Relaxed structures: Ti2VC3

Biaxial strain was applied to Ti2VC3 in the (100) plane. Positive strain is tensile. Indices refer to the conventional cell of the ordered crystal (Immm). On the cubic axes of the simpler crystal in which Ti and V aren't told apart, (100) is of the type {110}. The atoms and the rest of the lattice relaxed, so that the only stress is the imposed one.

Ti2VC3 (Immm), -1% biaxial strain in the (100) plane, relaxed in PBEsol (VASP):
{"group": "Immm", "cell": {"a": 3.006, "b": 4.189, "c": 8.897}, "sites": [["C", "2d", 0, 0.5, 0], ["C", "4j", 0, 0.5, 0.3372], ["Ti", "4i", 0, 0, 0.3327], ["V", "2a", 0, 0, 0]]}

Ti2VC3 (Immm), -0.5% biaxial strain in the (100) plane, relaxed in PBEsol (VASP):
{"group": "Immm", "cell": {"a": 2.998, "b": 4.211, "c": 8.942}, "sites": [["C", "2d", 0, 0.5, 0], ["C", "4j", 0, 0.5, 0.3372], ["Ti", "4i", 0, 0, 0.3327], ["V", "2a", 0, 0, 0]]}

Ti2VC3 (Immm), +0.5% biaxial strain in the (100) plane, relaxed in PBEsol (VASP):
{"group": "Immm", "cell": {"a": 2.982, "b": 4.253, "c": 9.032}, "sites": [["C", "2d", 0, 0.5, 0], ["C", "4j", 0, 0.5, 0.3373], ["Ti", "4i", 0, 0, 0.3327], ["V", "2a", 0, 0, 0]]}

Ti2VC3 (Immm), +1% biaxial strain in the (100) plane, relaxed in PBEsol (VASP):
{"group": "Immm", "cell": {"a": 2.974, "b": 4.274, "c": 9.077}, "sites": [["C", "2d", 0, 0.5, 0], ["C", "4j", 0, 0.5, 0.3374], ["Ti", "4i", 0, 0, 0.3327], ["V", "2a", 0, 0, 0]]}

Ti2VC3 (Immm), +1% biaxial strain in the (100) plane, other dimensions held, relaxed in PBEsol (VASP):
{"group": "Immm", "cell": {"a": 2.99, "b": 4.274, "c": 9.077}, "sites": [["C", "2d", 0, 0.5, 0], ["C", "4j", 0, 0.5, 0.3373], ["Ti", "4i", 0, 0, 0.3328], ["V", "2a", 0, 0, 0]]}
